Crystal record: Pb2ZrSnO6 (R3m)

Pb2ZrSnO6 was modelled from Pb2ZrTiO6 (P4/mmm; itself made from PbTiO3 by substitution) by replacing Ti by Sn, then relaxing it anew from a structure of space group R3m.

How was it computed?
The geometry is from LDA (VASP, 520 eV cutoff) under symmetry constraints. Single-point runs followed with the hybrid HSE06@PBE (GPAW). Values from the machine-learned potential MACE-MPA-0 follow a separate relaxation.

Computing times, on virtual CPUs of a shared server
Method | k-points | One run
LDA (VASP) | 5×5×5 | not given
mBJ (VASP) | 5×5×5 | not given
HSE06@PBE (GPAW) | 3×3×3 | 3 min on 4 CPUs
MACE-MPA-0 | n/a | under 1 s on 1 CPU
One run is the wall time to compute the 10-atom cell from scratch, at fixed geometry with those k-points, plus any analysis of its bands, orbitals and charges, which differs between methods.

A machine-learned potential finds that this structure, once disturbed, distorts and gains at least 6 meV per atom. The HSE06@PBE k-mesh misses a band edge, which was reached by a step of 0.91 eV along the LDA bands. Spin-orbit coupling is left out of the properties listed below, though the crystal holds Pb.

Where are the atoms?
data_Pb2ZrSnO6
_symmetry_space_group_name_H-M 'R3m'
_symmetry_Int_Tables_number 160
_cell_length_a 5.775
_cell_length_b 5.775
_cell_length_c 14.354
_cell_angle_alpha 90
_cell_angle_beta 90
_cell_angle_gamma 120
loop_
_atom_site_label
_atom_site_fract_x
_atom_site_fract_y
_atom_site_fract_z
O1 0.1591 0.3181 0.0874
O2 0.0171 0.5085 0.2523
Sn1 0 0 0.4913
Zr1 0 0 0.9892
Pb1 0 0 0.2152
Pb2 0 0 0.7174

What does the calculation predict?
Method | Band gap (eV) | Formation energy (eV/atom) | Volume per atom (Å³) | Harmonic-mean electron mass (m_e)
LDA | 2.95 | −2.307 | 13.82 | 0.342
HSE06@PBE | 4.40 | n/a | n/a | n/a
MACE-MPA-0 | n/a | −2.073 | 14.80 | n/a

In LDA the gap is direct; the valence edge is mainly O p and Pb s; the conduction edge is mainly Pb p and O s.

What is known of its stability?
At 0 K, LDA finds it unstable, with imaginary vibration at the zone centre (down to 106i cm⁻¹).